Relaxed structures: K2S

Films of K2S with (111) faces were cut to different thicknesses. Each has the bulk's composition, and bare surfaces. The in-plane lattice was held at the bulk's, and all atoms relaxed.

The (111) surface of K2S (Fm-3m), 4.2 Å film, relaxed in r2SCAN (VASP):
3
Lattice="5.2393 0 0 -2.6196 4.5373 0 0 0 15.1198" pbc="T T F"
K 0 0 6.491
S 0 3.025 7.56
K 2.62 1.512 8.629

The (111) surface of K2S (Fm-3m), 4.2 Å film, relaxed in PBEsol (VASP):
3
Lattice="5.1926 0 0 -2.5963 4.4969 0 0 0 15.1198" pbc="T T F"
K 0 0 6.499
S 0 2.998 7.56
K 2.596 1.499 8.621

The (111) surface of K2S (Fm-3m), 8.5 Å film, relaxed in r2SCAN (VASP):
6
Lattice="5.2393 0 0 -2.6196 4.5373 0 0 0 19.3595" pbc="T T F"
K 0 0 6.482
S 0 3.025 7.522
K 2.62 1.512 8.622
K 0 3.025 10.737
S 2.62 1.512 11.837
K 0 0 12.877

The (111) surface of K2S (Fm-3m), 8.5 Å film, relaxed in PBEsol (VASP):
6
Lattice="5.1926 0 0 -2.5963 4.4969 0 0 0 19.3595" pbc="T T F"
K 0 0 6.514
S 0 2.998 7.542
K 2.596 1.499 8.632
K 0 2.998 10.727
S 2.596 1.499 11.818
K 0 0 12.846

The (111) surface of K2S (Fm-3m), 12.7 Å film, relaxed in r2SCAN (VASP):
9
Lattice="5.2393 0 0 -2.6196 4.5373 0 0 0 23.5991" pbc="T T F"
K 0 0 6.463
S 0 3.025 7.502
K 2.62 1.512 8.597
K 0 3.025 10.723
S 2.62 1.512 11.8
K 0 0 12.876
K 2.62 1.512 15.003
S 0 0 16.097
K 0 3.025 17.136

The (111) surface of K2S (Fm-3m), 12.7 Å film, relaxed in PBEsol (VASP):
9
Lattice="5.1926 0 0 -2.5963 4.4969 0 0 0 23.5991" pbc="T T F"
K 0 0 6.511
S 0 2.998 7.539
K 2.596 1.499 8.625
K 0 2.998 10.733
S 2.596 1.499 11.8
K 0 0 12.866
K 2.596 1.499 14.974
S 0 0 16.06
K 0 2.998 17.088

The (111) surface of K2S (Fm-3m), 17.0 Å film, relaxed in r2SCAN (VASP):
12
Lattice="5.2393 0 0 -2.6196 4.5373 0 0 0 27.8388" pbc="T T F"
K 0 0 6.439
S 0 3.025 7.479
K 2.62 1.512 8.573
K 0 3.025 10.701
S 2.62 1.512 11.778
K 0 0 12.85
K 2.62 1.512 14.989
S 0 0 16.061
K 0 3.025 17.138
K 0 0 19.266
S 0 3.025 20.36
K 2.62 1.512 21.4

The (111) surface of K2S (Fm-3m), 17.0 Å film, relaxed in PBEsol (VASP):
12
Lattice="5.1926 0 0 -2.5963 4.4969 0 0 0 27.8388" pbc="T T F"
K 0 0 6.508
S 0 2.998 7.537
K 2.596 1.499 8.623
K 0 2.998 10.732
S 2.596 1.499 11.798
K 0 0 12.859
K 2.596 1.499 14.98
S 0 0 16.041
K 0 2.998 17.107
K 0 0 19.216
S 0 2.998 20.302
K 2.596 1.499 21.33
